Relaxed structures: BaZnIn4

In BaZnIn4, one Ba atom in 4 was replaced by Rb, Sr or Eu. All runs used one cell of 24 atoms, in which the atoms and the lattice relaxed.

BaZnIn4 (P21/m), relaxed in PBEsol:
{"group": "P2_1/m", "cell": {"a": 4.655, "b": 7.499, "c": 9.238, "beta": 104.59}, "sites": [["Ba", "2e", 0.3815, 0.75, 0.7631], ["In", "2a", 0, 0, 0], ["In", "2e", 0.4299, 0.25, 0.855], ["In", "4f", 0.1831, 0.5523, 0.3644], ["Zn", "2e", 0.2713, 0.25, 0.5434]]}

BaZnIn4 (P21/m), relaxed in r2SCAN:
{"group": "P2_1/m", "cell": {"a": 4.714, "b": 7.588, "c": 9.365, "beta": 104.54}, "sites": [["Ba", "2e", 0.3817, 0.75, 0.7637], ["In", "2a", 0, 0, 0], ["In", "2e", 0.4301, 0.25, 0.8538], ["In", "4f", 0.1841, 0.5535, 0.3659], ["Zn", "2e", 0.2714, 0.25, 0.5442]]}

BaZnIn4 (P21/m), relaxed in HSE06:
{"group": "P2_1/m", "cell": {"a": 4.733, "b": 7.623, "c": 9.397, "beta": 104.58}, "sites": [["Ba", "2e", 0.3814, 0.75, 0.763], ["In", "2a", 0, 0, 0], ["In", "2e", 0.4301, 0.25, 0.8544], ["In", "4f", 0.1829, 0.554, 0.3635], ["Zn", "2e", 0.2702, 0.25, 0.5418]]}

Rb substituting for Ba in BaZnIn4 (P21/m), 1 in 4, relaxed in PBEsol:
24
Lattice="-4.6577 -0.0079 7.5321 -4.6577 -0.0079 -7.5321 -2.3436 -8.9265 0" pbc="T T T"
In -4.656 -3.266 -4.156
In -4.649 -0.013 -3.79
In -6.998 -5.675 -3.372
In -9.294 -7.659 -1.883
In -4.678 -7.666 -1.883
Zn -9.317 -4.867 -1.883
Zn -4.675 -4.866 -1.883
Ba -6.995 -2.13 -1.883
Rb -2.334 -2.141 -1.883
In -6.998 -5.675 -0.394
In -2.338 -5.675 -0.401
In -2.35 -8.909 -0.004
In -4.649 -0.013 0.024
In -9.326 -3.264 0.394
In -4.656 -3.266 0.39
Ba -9.324 -6.804 1.889
Ba -4.666 -6.796 1.877
Zn -6.995 -4.09 1.889
Zn -2.337 -4.082 1.877
In -7 -1.298 1.867
In -2.342 -1.29 1.899
In -4.669 -3.256 3.372
In -7.008 -8.916 3.77
In -6.996 -5.683 4.167

Rb substituting for Ba in BaZnIn4 (P21/m), 1 in 4, relaxed in r2SCAN:
24
Lattice="-4.71 -0.0045 7.6273 -4.71 -0.0045 -7.6273 -2.3632 -9.0475 0" pbc="T T T"
In -4.704 -3.322 -4.217
In -4.698 -0.018 -3.839
In -7.074 -5.731 -3.406
In -4.731 -7.761 -1.907
In -9.379 -7.745 -1.907
Zn -9.418 -4.932 -1.907
Zn -4.725 -4.937 -1.907
Rb -2.358 -2.169 -1.907
Ba -7.071 -2.147 -1.907
In -7.074 -5.731 -0.408
In -2.362 -5.732 -0.416
In -2.372 -9.024 -0.023
In -4.698 -0.018 0.025
In -9.426 -3.314 0.408
In -4.704 -3.322 0.404
Ba -9.424 -6.9 1.913
Ba -4.714 -6.895 1.901
Zn -7.068 -4.132 1.914
Zn -2.358 -4.127 1.899
In -7.084 -1.322 1.895
In -2.374 -1.318 1.918
In -4.716 -3.31 3.406
In -7.082 -9.028 3.836
In -7.072 -5.737 4.23

Rb substituting for Ba in BaZnIn4 (P21/m), 1 in 4, relaxed in HSE06:
24
Lattice="-4.7334 -0.0075 7.6664 -4.7334 -0.0075 -7.6664 -2.3808 -9.0903 0" pbc="T T T"
In -4.734 -3.321 -4.246
In -4.725 -0.019 -3.871
In -7.114 -5.784 -3.419
In -9.433 -7.791 -1.917
In -4.757 -7.793 -1.917
Zn -9.469 -4.936 -1.917
Zn -4.751 -4.934 -1.917
Ba -7.107 -2.165 -1.917
Rb -2.372 -2.177 -1.917
In -7.114 -5.784 -0.415
In -2.376 -5.787 -0.424
In -2.386 -9.067 -0.011
In -4.725 -0.019 0.037
In -9.471 -3.318 0.415
In -4.734 -3.321 0.412
Ba -9.474 -6.93 1.926
Ba -4.741 -6.922 1.907
Zn -7.106 -4.182 1.929
Zn -2.373 -4.174 1.905
In -7.12 -1.33 1.901
In -2.387 -1.323 1.932
In -4.738 -3.31 3.418
In -7.119 -9.075 3.845
In -7.11 -5.795 4.257

Sr substituting for Ba in BaZnIn4 (P21/m), 1 in 4, relaxed in PBEsol:
24
Lattice="-4.6339 0.0006 7.4879 -4.6339 0.0006 -7.4879 -2.3158 -8.9015 0" pbc="T T T"
In -4.584 -3.227 -4.123
In -4.61 -0.014 -3.712
In -6.947 -5.665 -3.343
In -9.267 -7.62 -1.872
In -4.615 -7.647 -1.872
Zn -9.285 -4.83 -1.872
Zn -4.621 -4.844 -1.872
Ba -6.952 -2.125 -1.872
Sr -2.315 -2.108 -1.872
In -6.947 -5.665 -0.401
In -2.327 -5.641 -0.383
In -4.61 -0.014 -0.032
In -0.021 -0.016 -0.019
In -9.309 -3.22 0.384
In -4.584 -3.227 0.379
Zn -6.949 -4.062 1.828
Ba -9.267 -6.787 1.856
Ba -4.634 -6.788 1.888
Zn -2.315 -4.062 1.916
In -6.961 -1.281 1.865
In -2.327 -1.282 1.879
In -4.675 -3.221 3.36
In -4.655 -0.015 3.763
In -6.961 -5.64 4.127

Sr substituting for Ba in BaZnIn4 (P21/m), 1 in 4, relaxed in r2SCAN:
24
Lattice="-4.69 0.0026 7.5712 -4.69 0.0026 -7.5712 -2.3401 -9.0151 0" pbc="T T T"
In -4.632 -3.277 -4.178
In -4.661 -0.013 -3.733
In -7.029 -5.722 -3.37
In -9.375 -7.702 -1.893
In -4.661 -7.735 -1.893
Zn -9.401 -4.894 -1.893
Zn -4.672 -4.91 -1.893
Ba -7.035 -2.147 -1.893
Sr -2.341 -2.128 -1.893
In -7.029 -5.722 -0.415
In -2.356 -5.694 -0.394
In -4.661 -0.013 -0.052
In -0.026 -0.021 -0.03
In -9.425 -3.267 0.397
In -4.632 -3.277 0.392
Zn -7.03 -4.104 1.841
Ba -9.377 -6.88 1.873
Ba -4.687 -6.883 1.913
Zn -2.34 -4.107 1.944
In -7.049 -1.308 1.893
In -2.359 -1.31 1.892
In -4.735 -3.269 3.389
In -4.716 -0.018 3.816
In -7.046 -5.692 4.18

Sr substituting for Ba in BaZnIn4 (P21/m), 1 in 4, relaxed in HSE06:
24
Lattice="-4.7111 0.0004 7.6083 -4.7111 0.0004 -7.6083 -2.3548 -9.0537 0" pbc="T T T"
In -4.657 -3.273 -4.203
In -4.684 -0.012 -3.757
In -7.064 -5.771 -3.384
In -4.689 -7.773 -1.902
In -9.42 -7.746 -1.902
Zn -9.442 -4.9 -1.902
Zn -4.698 -4.911 -1.902
Ba -7.068 -2.164 -1.902
Sr -2.353 -2.146 -1.902
In -7.064 -5.771 -0.42
In -2.368 -5.744 -0.401
In -4.684 -0.012 -0.047
In -0.024 -0.016 -0.027
In -9.466 -3.267 0.404
In -4.657 -3.273 0.399
Ba -9.422 -6.906 1.885
Ba -4.711 -6.906 1.919
Zn -7.064 -4.146 1.854
In -7.079 -1.31 1.898
In -2.368 -1.31 1.906
Zn -2.353 -4.147 1.95
In -4.755 -3.267 3.4
In -4.735 -0.016 3.831
In -7.079 -5.744 4.205

Eu substituting for Ba in BaZnIn4 (P21/m), 1 in 4, spin-polarized, relaxed in PBEsol:
24
Lattice="-4.622 0.0012 7.4558 -4.622 0.0012 -7.4558 -2.3088 -8.8751 0" pbc="T T T"
In -4.533 -3.204 -4.094
In -4.583 -0.026 -3.665
In -6.925 -5.662 -3.322
In -9.261 -7.598 -1.864
In -4.584 -7.637 -1.864
Zn -9.273 -4.811 -1.864
Zn -4.598 -4.829 -1.864
Ba -6.935 -2.129 -1.864
Eu -2.308 -2.067 -1.864
In -6.925 -5.662 -0.406
In -2.323 -5.601 -0.371
In -4.583 -0.026 -0.063
In -0.033 -0.034 -0.027
In -9.327 -3.199 0.371
In -4.533 -3.204 0.366
Ba -9.243 -6.774 1.837
Zn -6.932 -4.046 1.776
Ba -4.621 -6.775 1.891
In -6.941 -1.279 1.859
In -2.319 -1.28 1.868
Zn -2.31 -4.048 1.952
In -4.705 -3.2 3.357
In -4.655 -0.033 3.755
In -6.945 -5.599 4.098

Eu substituting for Ba in BaZnIn4 (P21/m), 1 in 4, spin-polarized, relaxed in r2SCAN:
24
Lattice="-4.6795 0.0022 7.546 -4.6795 0.0022 -7.546 -2.3355 -8.9928 0" pbc="T T T"
In -4.588 -3.256 -4.154
In -4.637 -0.023 -3.693
In -7.009 -5.721 -3.352
In -9.373 -7.684 -1.886
In -4.632 -7.726 -1.886
Zn -9.391 -4.878 -1.886
Zn -4.652 -4.895 -1.886
Ba -7.02 -2.151 -1.886
Eu -2.337 -2.09 -1.886
In -7.009 -5.721 -0.421
In -2.353 -5.658 -0.384
In -4.637 -0.023 -0.08
In -0.036 -0.042 -0.031
In -9.441 -3.25 0.385
In -4.588 -3.256 0.381
Zn -7.016 -4.094 1.797
Ba -9.356 -6.871 1.857
Ba -4.677 -6.873 1.916
In -7.032 -1.308 1.892
In -2.352 -1.311 1.881
Zn -2.337 -4.097 1.976
In -4.761 -3.253 3.388
In -4.715 -0.039 3.804
In -7.032 -5.656 4.157

Eu substituting for Ba in BaZnIn4 (P21/m), 1 in 4, spin-polarized, relaxed in HSE06:
24
Lattice="-4.7038 0.0002 7.5958 -4.7038 0.0002 -7.5958 -2.3515 -9.0378 0" pbc="T T T"
In -4.63 -3.26 -4.191
In -4.669 -0.018 -3.735
In -7.051 -5.768 -3.374
In -4.671 -7.766 -1.899
In -9.416 -7.731 -1.899
Zn -9.434 -4.886 -1.899
Zn -4.685 -4.899 -1.899
Ba -7.058 -2.166 -1.899
Eu -2.35 -2.128 -1.899
In -7.051 -5.768 -0.424
In -2.366 -5.721 -0.396
In -4.669 -0.018 -0.063
In -0.03 -0.027 -0.029
In -9.473 -3.256 0.398
In -4.63 -3.26 0.393
Zn -7.054 -4.139 1.828
Ba -9.407 -6.898 1.876
Ba -4.704 -6.898 1.922
In -7.068 -1.31 1.897
In -2.364 -1.31 1.9
Zn -2.35 -4.14 1.969
In -4.769 -3.256 3.4
In -4.734 -0.027 3.827
In -7.069 -5.72 4.194
